Relaxed structures: FeNiHf2O6

Biaxial strain was applied to FeNiHf2O6 in the (0001) plane. Positive strain is tensile. The atoms and the rest of the lattice relaxed, so that the only stress is the imposed one.

FeNiHf2O6 (R3), +1.5% biaxial strain in the (0001) plane, spin-polarized, relaxed in PBEsol (VASP):
{"group": "R3", "cell": {"a": 5.385, "c": 13.608}, "sites": [["Fe", "3a", 0, 0, 0.3611], ["Hf", "3a", 0, 0, 0.1447], ["Hf", "3a", 0, 0, 0.8552], ["Ni", "3a", 0, 0, 0.6468], ["O", "9b", 0.0058, 0.7022, 0.7496], ["O", "9b", 0.0395, 0.364, 0.9145]]}

FeNiHf2O6 (R3), +3% biaxial strain in the (0001) plane, spin-polarized, relaxed in PBEsol (VASP):
{"group": "R3", "cell": {"a": 5.464, "c": 13.369}, "sites": [["Fe", "3a", 0, 0, 0.6433], ["Hf", "3a", 0, 0, 0.1459], ["Hf", "3a", 0, 0, 0.8531], ["Ni", "3a", 0, 0, 0.3537], ["O", "9b", 0.0099, 0.3068, 0.7512], ["O", "9b", 0.0347, 0.6741, 0.9168]]}

FeNiHf2O6 (R3), +4.5% biaxial strain in the (0001) plane, spin-polarized, relaxed in PBEsol (VASP):
{"group": "R3", "cell": {"a": 5.544, "c": 13.183}, "sites": [["Fe", "3a", 0, 0, 0.6424], ["Hf", "3a", 0, 0, 0.146], ["Hf", "3a", 0, 0, 0.8531], ["Ni", "3a", 0, 0, 0.3545], ["O", "9b", 0.0118, 0.3069, 0.7513], ["O", "9b", 0.036, 0.6753, 0.9168]]}

FeNiHf2O6 (R3), +4.5% biaxial strain in the (0001) plane, other dimensions held, spin-polarized, relaxed in PBEsol (VASP):
{"group": "R3", "cell": {"a": 5.544, "c": 13.774}, "sites": [["Fe", "3a", 0, 0, 0.3611], ["Hf", "3a", 0, 0, 0.1467], ["Hf", "3a", 0, 0, 0.8531], ["Ni", "3a", 0, 0, 0.6494], ["O", "9b", 0.0069, 0.7012, 0.7504], ["O", "9b", 0.0484, 0.3618, 0.9129]]}
